Relaxed structures: Cd2Zn6S5Se3

Biaxial strain was applied to Cd2Zn6S5Se3 in the (11-20) plane. Positive strain is tensile. Indices refer to the conventional cell of the ordered crystal (P3m1). The atoms and the rest of the lattice relaxed, so that the only stress is the imposed one.

Cd2Zn6S5Se3 (P3m1), +0.5% biaxial strain in the (11-20) plane, relaxed in PBEsol (VASP):
{"group": "Cm", "cell": {"a": 6.836, "b": 3.909, "c": 26.136, "beta": 90.0}, "sites": [["Cd", "2a", 0.3325, 0, 0.3645], ["Cd", "2a", 0.4989, 0.5, 0.511], ["S", "2a", 0.0002, 0, 0.909], ["S", "2a", 0.1634, 0.5, 0.1418], ["S", "2a", 0.1673, 0.5, 0.55], ["S", "2a", 0.3319, 0, 0.0254], ["S", "2a", 0.3365, 0, 0.6658], ["Se", "2a", 0.0008, 0, 0.411], ["Se", "2a", 0.1675, 0.5, 0.7883], ["Se", "2a", 0.333, 0, 0.2645], ["Zn", "2a", 0.1651, 0.5, 0.2307], ["Zn", "2a", 0.168, 0.5, 0.8818], ["Zn", "2a", 0.1688, 0.5, 0.6387], ["Zn", "2a", 0.331, 0, 0.1144], ["Zn", "2a", 0.3354, 0, 0.7547], ["Zn", "2a", 0.4996, 0.5, 0.998]]}

Cd2Zn6S5Se3 (P3m1), +1% biaxial strain in the (11-20) plane, relaxed in PBEsol (VASP):
{"group": "Cm", "cell": {"a": 6.87, "b": 3.891, "c": 26.266, "beta": 90.0}, "sites": [["Cd", "2a", 0.0002, 0, 0.5109], ["Cd", "2a", 0.3304, 0, 0.3644], ["S", "2a", 0.0006, 0, 0.9091], ["S", "2a", 0.1581, 0.5, 0.1419], ["S", "2a", 0.1703, 0.5, 0.5501], ["S", "2a", 0.3297, 0, 0.0255], ["S", "2a", 0.3417, 0, 0.6659], ["Se", "2a", 0.0004, 0, 0.4111], ["Se", "2a", 0.1703, 0.5, 0.7884], ["Se", "2a", 0.3301, 0, 0.2646], ["Zn", "2a", 0.161, 0.5, 0.2307], ["Zn", "2a", 0.1695, 0.5, 0.8817], ["Zn", "2a", 0.1731, 0.5, 0.6385], ["Zn", "2a", 0.3265, 0, 0.1143], ["Zn", "2a", 0.3395, 0, 0.7546], ["Zn", "2a", 0.4985, 0.5, 0.9979]]}

Cd2Zn6S5Se3 (P3m1), +1.5% biaxial strain in the (11-20) plane, relaxed in PBEsol (VASP):
{"group": "Cm", "cell": {"a": 6.904, "b": 3.875, "c": 26.396, "beta": 90.0}, "sites": [["Cd", "2a", 0.3292, 0, 0.3644], ["Cd", "2a", 0.4999, 0.5, 0.5108], ["S", "2a", 0.1566, 0.5, 0.1421], ["S", "2a", 0.1714, 0.5, 0.5501], ["S", "2a", 0.3285, 0, 0.0257], ["S", "2a", 0.3438, 0, 0.666], ["S", "2a", 0.4994, 0.5, 0.9092], ["Se", "2a", 0.0007, 0, 0.4111], ["Se", "2a", 0.171, 0.5, 0.7884], ["Se", "2a", 0.3306, 0, 0.2647], ["Zn", "2a", 0.1604, 0.5, 0.2307], ["Zn", "2a", 0.1689, 0.5, 0.8815], ["Zn", "2a", 0.1743, 0.5, 0.6383], ["Zn", "2a", 0.326, 0, 0.1143], ["Zn", "2a", 0.3414, 0, 0.7545], ["Zn", "2a", 0.498, 0.5, 0.9978]]}

Cd2Zn6S5Se3 (P3m1), +1.5% biaxial strain in the (11-20) plane, other dimensions held, relaxed in PBEsol (VASP):
{"group": "Cm", "cell": {"a": 6.904, "b": 3.927, "c": 26.396, "beta": 90.0}, "sites": [["Cd", "2a", 0.3318, 0, 0.3647], ["Cd", "2a", 0.4987, 0.5, 0.511], ["S", "2a", 0.163, 0.5, 0.1421], ["S", "2a", 0.1679, 0.5, 0.5498], ["S", "2a", 0.3316, 0, 0.0256], ["S", "2a", 0.3372, 0, 0.6658], ["S", "2a", 0.4997, 0.5, 0.9091], ["Se", "2a", 0.001, 0, 0.4109], ["Se", "2a", 0.1675, 0.5, 0.7882], ["Se", "2a", 0.3334, 0, 0.2647], ["Zn", "2a", 0.165, 0.5, 0.2309], ["Zn", "2a", 0.1677, 0.5, 0.8816], ["Zn", "2a", 0.169, 0.5, 0.6383], ["Zn", "2a", 0.3311, 0, 0.1145], ["Zn", "2a", 0.3359, 0, 0.7546], ["Zn", "2a", 0.4996, 0.5, 0.998]]}
